Crystal record: SrAsH (R3m)

SrAsH was built from SrPH (R3m) by replacing P by As.

We optimised the atoms and lattice with plane-wave r2SCAN in VASP, keeping the symmetry. We then ran the hybrid HSE06 (VASP) on the result.

Computing times, on virtual CPUs of a shared Intel Xeon server
Method | k-points | One run
r2SCAN (VASP) | 7×7×7 | not given
GLLB-SC (GPAW) | 7×7×7 | 43 s on 1 CPU
rMGGAC (VASP) | 7×7×7 | not given
HSE06 (VASP) | 4×4×4 | not given
B3PW91 (PySCF) | 4×4×4 | not given
One run is the wall time to compute the 3-atom cell from scratch, at fixed geometry with those k-points, plus any analysis of its bands, orbitals and charges, which differs between methods.

A mobility here is the drift mobility that phonons alone allow, with no impurities, defects or alloy disorder; a Hall mobility can be 0.6 to 2 times that. It is from the Boltzmann equation at the r2SCAN geometry, with bands fitted to a separate HSE06 run and spin–orbit coupling added. The phonons and couplings are PBEsol's, as the program for them takes no meta-GGA. The phonons are adjusted to match the speeds of sound and zone-centre vibrations of r2SCAN (VASP), and PBEsol's permittivity is lowered by a rule tuned to measured ones. In tests with r2SCAN the mobility was 0.7 to 1.2 times the highest measured one for the purest crystals (Si, Ge, GaAs and InP). Across 33 crystals this ratio was typically 1.3, as it was with PBEsol, and between 0.8 and 5 in four cases out of five. A change of under about 10% can be numerical.

The crystal is trigonal (R3m). Its primitive cell in extended XYZ format, in Å:
3
Lattice="2.3833 1.376 3.4163 -2.3833 1.376 3.4163 0 -2.7519 3.4163" pbc="T T T"
H 0 0 3.601
As 0 0 5.143
Sr 0 0 0.011

Band gap (eV): r2SCAN gives 0.99, HSE06 gives 1.34
Formation energy (eV/atom): r2SCAN gives −0.879
Volume per atom (Å³): r2SCAN gives 22.41
Electron mobility at 300 K (mean over directions), in cm²/(V s): r2SCAN gives 64.6

In r2SCAN the gap is indirect; the valence edge is mainly As p; the conduction edge is mainly Sr d and As p. PBEsol in the program Quantum ESPRESSO disagrees on the band gap, giving 0.44 eV. Local-orbital PBEsol+D3 in the program SIESTA disagrees on the band gap, giving 0.46 eV.

At 0 K, r2SCAN finds no imaginary vibration at the zone centre.